Relaxed structures: SrS2

One point defect at a time was put into SrS2: S vacancy; S interstitial. The perfect cell has 24 atoms. Its lattice was held, and the atoms relaxed.

A neutral S vacancy in SrS2 (I4/mcm), 24-atom cell, relaxed in r2SCAN (VASP):
{"group": "Imm2", "cell": {"a": 8.666, "b": 15.366, "c": 8.666}, "sites": [["S", "2a", 0, 0, 0.118], ["S", "2a", 0, 0, 0.8749], ["S", "2b", 0, 0.5, 0.0847], ["S", "4c", 0.1213, 0.5, 0.522], ["S", "4c", 0.1236, 0, 0.4957], ["S", "4d", 0, 0.2487, 0.625], ["S", "4d", 0, 0.2522, 0.3822], ["S", "8e", 0.1214, 0.2463, 0.9999], ["Sr", "8e", 0.2403, 0.3798, 0.2453], ["Sr", "8e", 0.2461, 0.1285, 0.2538]]}

A neutral S vacancy in SrS2 (I4/mcm), 24-atom cell, relaxed in PBEsol (VASP):
{"group": "Imm2", "cell": {"a": 8.535, "b": 15.229, "c": 8.535}, "sites": [["S", "2a", 0, 0, 0.1217], ["S", "2a", 0, 0, 0.8741], ["S", "2b", 0, 0.5, 0.0695], ["S", "4c", 0.1235, 0.5, 0.5176], ["S", "4c", 0.1264, 0, 0.498], ["S", "4d", 0, 0.2486, 0.6279], ["S", "4d", 0, 0.2515, 0.3806], ["S", "8e", 0.1236, 0.2453, 0.001], ["Sr", "8e", 0.2407, 0.3793, 0.2454], ["Sr", "8e", 0.2484, 0.1275, 0.2561]]}

A neutral S interstitial in SrS2 (I4/mcm), 24-atom cell, relaxed in r2SCAN (VASP):
25
Lattice="6.1278 6.1278 0 -6.1278 6.1278 0 0 6.1278 7.6832" pbc="T T T"
Sr -2.846 9.191 1.778
Sr 0.001 12.038 1.778
Sr 0.061 5.988 1.878
Sr 3.203 9.131 1.878
S -5.527 8.59 2.446
S 0.828 8.364 3.702
S -2.383 6.936 3.761
S -0.653 9.845 3.768
S -3.73 11.437 3.772
S 2.255 11.575 3.761
S -2.245 12.922 3.772
S 5.064 10.256 4.24
S 0.388 14.932 4.446
Sr 0.104 6.212 5.742
Sr 2.98 9.088 5.742
Sr -3 9.193 5.702
Sr -0.001 12.192 5.702
S -0.735 8.445 7.399
S 0.747 9.927 7.399
S -2.258 11.45 7.635
S 3.835 11.485 7.555
S 2.351 12.968 7.638
S -0.655 14.488 7.64
S 0.831 15.975 7.64
S -3.74 12.931 7.658

A neutral S interstitial in SrS2 (I4/mcm), 24-atom cell, relaxed in PBEsol (VASP):
25
Lattice="6.0349 6.0349 0 -6.0349 6.0349 0 0 6.0349 7.6143" pbc="T T T"
S -3.682 6.699 0
Sr -2.82 9.055 1.76
Sr -0.003 11.872 1.76
Sr 0.06 5.883 1.867
Sr 3.169 8.992 1.867
S 0.524 2.493 2.383
S -2.335 6.847 3.722
S 0.838 8.214 3.663
S -0.646 9.699 3.738
S -3.676 11.24 3.744
S 2.205 11.388 3.722
S -2.188 12.728 3.744
S 4.942 10.145 4.199
S 0.366 14.721 4.415
Sr 0.125 6.108 5.693
Sr 2.945 8.927 5.693
Sr -2.954 9.044 5.654
Sr 0.009 12.006 5.654
S -0.723 8.289 7.341
S 0.764 9.776 7.341
S 3.787 11.3 7.474
S -2.197 11.25 7.567
S 2.3 12.787 7.571
S -0.657 14.254 7.565
S 0.834 15.744 7.565
